Relaxed structures: HfMoN2

The amount of C in HfMoN2 was varied, by putting it in place of one N atom in cells of 36, 16 and 8 atoms. In each cell the atoms and the lattice relaxed.

C substituting for N in HfMoN2 (P-6m2), 5.56% C, relaxed in PBE (VASP):
{"group": "R3m", "cell": {"a": 9.022, "c": 16.684}, "sites": [["C", "3a", 0, 0, 0.7435], ["Hf", "9b", 0.222, 0.444, 0.167], ["Hf", "9b", 0.222, 0.111, 0.8328], ["Hf", "9b", 0.2222, 0.4444, 0.8333], ["Mo", "9b", 0.11, 0.22, 0.6675], ["Mo", "9b", 0.1105, 0.2211, 0.9993], ["Mo", "9b", 0.1107, 0.2213, 0.3336], ["N", "3a", 0, 0, 0.079], ["N", "3a", 0, 0, 0.2541], ["N", "3a", 0, 0, 0.4129], ["N", "3a", 0, 0, 0.5865], ["N", "3a", 0, 0, 0.9211], ["N", "18c", 0.0001, 0.3348, 0.7461], ["N", "18c", 0.0002, 0.3322, 0.2543]]}

C substituting for N in HfMoN2 (P-6m2), 12.5% C, relaxed in PBE (VASP):
{"group": "P3m1", "cell": {"a": 6.017, "c": 5.566}, "sites": [["C", "1a", 0, 0, 0.2311], ["Hf", "1b", "1/3", "2/3", 0.5023], ["Hf", "3d", 0.3331, 0.1665, 0.4985], ["Mo", "1c", "2/3", "1/3", 0.0007], ["Mo", "3d", 0.1651, 0.3303, 0.0018], ["N", "1a", 0, 0, 0.7622], ["N", "3d", 0.0013, 0.5006, 0.238], ["N", "3d", 0.501, 0.0019, 0.7629]]}

C substituting for N in HfMoN2 (P-6m2), 25% C, relaxed in PBE (VASP):
8
Lattice="3.0135 0 0 -1.5067 2.6097 0 0 0 11.1399" pbc="T T T"
N 0 0 1.314
Hf 1.507 0.87 2.808
C 0 0 4.27
Mo 0 1.74 5.548
N 0 0 6.898
Hf 1.507 0.87 8.353
N 0 0 9.807
Mo 0 1.74 11.133
